Relaxed structures from a DFT study of InAs (F-43m) with Be on 1.56% of the In sites (2.8×10²⁰ cm⁻³); periodic array of neutral dopants, at the undoped r2SCAN+rVV10 lattice

They can include metastable forms, forms that only their symmetry keeps from distorting, and reference structures, such as a clean host or a free molecule. Many lattices were held, and may come from another functional.

A doped cell (64 As, 1 Be and 63 In atoms), relaxed in r2SCAN on the undoped crystal's lattice:
128
Lattice="0 12.1647 12.1647 12.1647 0 12.1647 12.1647 12.1647 0" pbc="T T T"
Be 0 0 0
In 2.969 2.969 0.033
In 6.082 6.082 0.008
In 9.196 9.196 0.033
As 1.347 1.347 1.347
As 10.817 10.817 1.347
As 4.536 4.536 1.504
As 7.629 7.629 1.504
In 2.969 0.033 2.969
In 0.033 2.969 2.969
In 6.071 3.042 3.042
In 3.042 6.071 3.042
In 9.123 6.094 3.042
In 6.094 9.123 3.042
In 12.132 9.196 2.969
In 9.196 12.132 2.969
As 4.536 1.504 4.536
As 1.504 4.536 4.536
As 10.66 7.629 4.536
As 13.682 10.647 4.545
As 7.629 10.66 4.536
As 10.647 13.682 4.545
As 7.604 4.561 4.561
As 4.561 7.604 4.561
In 6.082 0.008 6.082
In 3.042 3.042 6.071
In 9.123 3.042 6.094
In 0.008 6.082 6.082
In 6.082 6.082 6.082
In 12.157 6.082 6.082
In 3.042 9.123 6.094
In 9.123 9.123 6.071
In 15.198 9.131 6.072
In 6.082 12.157 6.082
In 12.165 12.165 6.07
In 9.131 15.198 6.072
As 7.629 1.504 7.629
As 10.66 4.536 7.629
As 4.561 4.561 7.604
As 1.504 7.629 7.629
As 7.604 7.604 7.604
As 13.686 7.602 7.602
As 10.644 10.644 7.599
As 16.727 10.643 7.602
As 4.536 10.66 7.629
As 7.602 13.686 7.602
As 13.685 13.685 7.599
As 10.643 16.727 7.602
In 6.094 3.042 9.123
In 3.042 6.094 9.123
In 9.123 6.071 9.123
In 15.198 6.072 9.131
In 6.071 9.123 9.123
In 12.162 9.122 9.122
In 18.257 9.131 9.131
In 9.122 12.162 9.122
In 15.207 12.167 9.122
In 6.072 15.198 9.131
In 12.167 15.207 9.122
In 9.131 18.257 9.131
In 9.196 0.033 9.196
In 12.132 2.969 9.196
In 0.033 9.196 9.196
In 2.969 12.132 9.196
As 13.682 4.545 10.647
As 10.644 7.599 10.644
As 16.727 7.602 10.643
As 7.599 10.644 10.644
As 13.686 10.643 10.643
As 19.784 10.647 10.647
As 4.545 13.682 10.647
As 10.643 13.686 10.643
As 16.73 13.685 10.644
As 7.602 16.727 10.643
As 13.685 16.73 10.644
As 10.647 19.784 10.647
As 7.629 4.536 10.66
As 4.536 7.629 10.66
As 10.817 1.347 10.817
As 1.347 10.817 10.817
In 9.196 2.969 12.132
In 2.969 9.196 12.132
In 6.082 6.082 12.157
In 12.165 6.07 12.165
In 9.122 9.122 12.162
In 15.207 9.122 12.167
In 6.07 12.165 12.165
In 12.165 12.165 12.165
In 18.259 12.165 12.165
In 9.122 15.207 12.167
In 15.207 15.207 12.162
In 12.165 18.259 12.165
As 10.647 4.545 13.682
As 7.602 7.602 13.686
As 13.685 7.599 13.685
As 4.545 10.647 13.682
As 10.643 10.643 13.686
As 16.73 10.644 13.685
As 7.599 13.685 13.685
As 13.686 13.686 13.686
As 19.784 13.682 13.682
As 10.644 16.73 13.685
As 16.727 16.727 13.686
As 13.682 19.784 13.682
In 9.131 6.072 15.198
In 6.072 9.131 15.198
In 12.167 9.122 15.207
In 9.122 12.167 15.207
In 15.207 12.162 15.207
In 12.162 15.207 15.207
In 18.257 15.198 15.198
In 15.198 18.257 15.198
As 10.643 7.602 16.727
As 7.602 10.643 16.727
As 13.685 10.644 16.73
As 10.644 13.685 16.73
As 16.727 13.686 16.727
As 13.686 16.727 16.727
As 19.768 16.726 16.726
As 16.726 19.768 16.726
In 18.247 18.247 18.247
In 9.131 9.131 18.257
In 12.165 12.165 18.259
In 15.198 15.198 18.257
As 10.647 10.647 19.784
As 13.682 13.682 19.784
As 16.726 16.726 19.768
As 19.768 19.768 19.768
